Orthorhombic BaSr2Li4 from first principles

BaSr2Li4 was built from BaSr2Ag4 (Immm) by replacing Ag by Li.

Method
We optimised the atoms and lattice with plane-wave r2SCAN in our DFT code, keeping the symmetry. For comparison we relaxed it with the hybrid HSE06 (our DFT code), PBEsol (our DFT code) and the machine-learned potential PET-OMat-S.

Computing times, on virtual CPUs of a shared AMD EPYC server
Method | k-points | One run
r2SCAN (our DFT code) | 9×9×9 | 2.1 min on 1 CPU
r2SCAN (VASP) | 9×9×9 | not given
PBEsol (our DFT code) | 9×9×9 | 70 s on 1 CPU
HSE06 (our DFT code) | 7×7×7 | 42 s on 8 CPUs
HISS (our DFT code) | 7×7×7 | 83 s on 8 CPUs
PET-OMat-S | n/a | under 1 s on 1 CPU
One run is the wall time to compute the 7-atom cell from scratch, at fixed geometry with those k-points, plus any analysis of its bands, orbitals and charges, which differs between methods.

A machine-learned potential finds that this structure, once disturbed, distorts and gains at least 20 meV per atom. HSE06 tends to make a metal's bands too wide and its moments too large, so a GGA is often nearer to measurement. The density of states is a broadened average over interpolated bands, and can be 20% or more from the value at the Fermi level itself.

Properties
Formation energy (eV/atom): r2SCAN gives 0.030, HSE06 gives 0.027, PBEsol gives 0.046, PET-OMat-S gives 0.046
Volume per atom (Å³): r2SCAN gives 39.60, HSE06 gives 39.66, PBEsol gives 37.11, PET-OMat-S gives 38.21
Bulk modulus (GPa): PET-OMat-S gives 11
Density of states at E_F (states/eV per atom): r2SCAN gives 0.77, HSE06 gives 0.68, PBEsol gives 0.81
Highest phonon at Γ (cm⁻¹): PBEsol gives 285, PET-OMat-S gives 270

It has no band gap in r2SCAN. It has none in HSE06 or HISS either.

Stability
At 0 K, PBEsol finds no imaginary vibration at the zone centre, though PET-OMat-S finds it unstable, with imaginary vibration in a supercell of 28 atoms (down to 30i cm⁻¹). In r2SCAN it is unstable against its elements.

Structure
Orthorhombic, Immm (No. 71), with a = 4.650 Å, b = 5.241 Å, c = 22.750 Å
Sr 4j (0, 1/2, 0.1910)
Li 4i (0, 0, 0.4322), 4j (1/2, 0, 0.1407)
Ba 2a (0, 0, 0)